Computed properties of In5SnBi2SbTe (P1)

This crystal was modelled from In5SnSb3Te (P1) by replacing 66.7% of the Sb by Bi in an ordered pattern.

How was it computed?
r2SCAN: meta-GGA DFT (our DFT code), gave the structure
PBEsol: plane-wave DFT (our DFT code), relaxed for itself
MACE-MPA-0+D3(BJ): machine-learned potential, relaxed for itself

Computing times, on virtual CPUs of a shared AMD EPYC server
Method | k-points | One run
r2SCAN (our DFT code) | 5×4×4 | 3.7 min on 1 CPU
PBEsol (our DFT code) | 5×4×4 | 2.5 min on 1 CPU
r2SCAN+D3(BJ)-ATM (our DFT code) | 5×4×4 | 1.8 min on 1 CPU
r2SCANh (VASP) | 3×2×2 | not given
HSE06 (our DFT code) | 3×2×2 | 2.4 min on 1 CPU
MACE-MPA-0+D3(BJ) | n/a | under 1 s on 1 CPU
One run is the wall time to compute the 10-atom cell from scratch, at fixed geometry with those k-points, plus any analysis of its bands, orbitals and charges, which differs between methods. Semilocal runs correct the energies, forces and stresses of HSE06 (our DFT code) for a coarse k-mesh, and a single run's time leaves them out.

Where are the atoms?
The crystal is triclinic (P1). Its primitive cell in POSCAR format:
In5SnBi2SbTe
1.0
-2.7243 0.0082 -6.088
-1.3458 7.463 -3.0436
5.4432 0.0079 -6.0868
In Sn Bi Sb Te
5 1 2 1 1
Direct
0.9865 0.0034 0.0088
0.173 0.4063 0.1998
0.3919 0.8129 0.3793
0.6098 0.1962 0.5814
0.7932 0.6154 0.7904
0.0464 0.1066 0.2907
0.2492 0.5049 0.4914
0.4288 0.9081 0.6933
0.8422 0.7056 0.0897
0.6368 0.3095 0.8947

What does the calculation predict?
Property | r2SCAN | PBEsol | MACE-MPA-0+D3(BJ)
Formation energy (eV/atom) | −0.172 | −0.028 | 0.001
Volume per atom (Å³) | 37.09 | 36.42 | 36.32
Bulk modulus (GPa) | n/a | 37 | 39
Shear modulus (GPa) | n/a | 16 | 12
Debye temperature from elasticity (K) | n/a | 161 | 139

It has no band gap in r2SCAN.

What is known of its stability?
At 0 K, r2SCAN finds no imaginary vibration at the zone centre.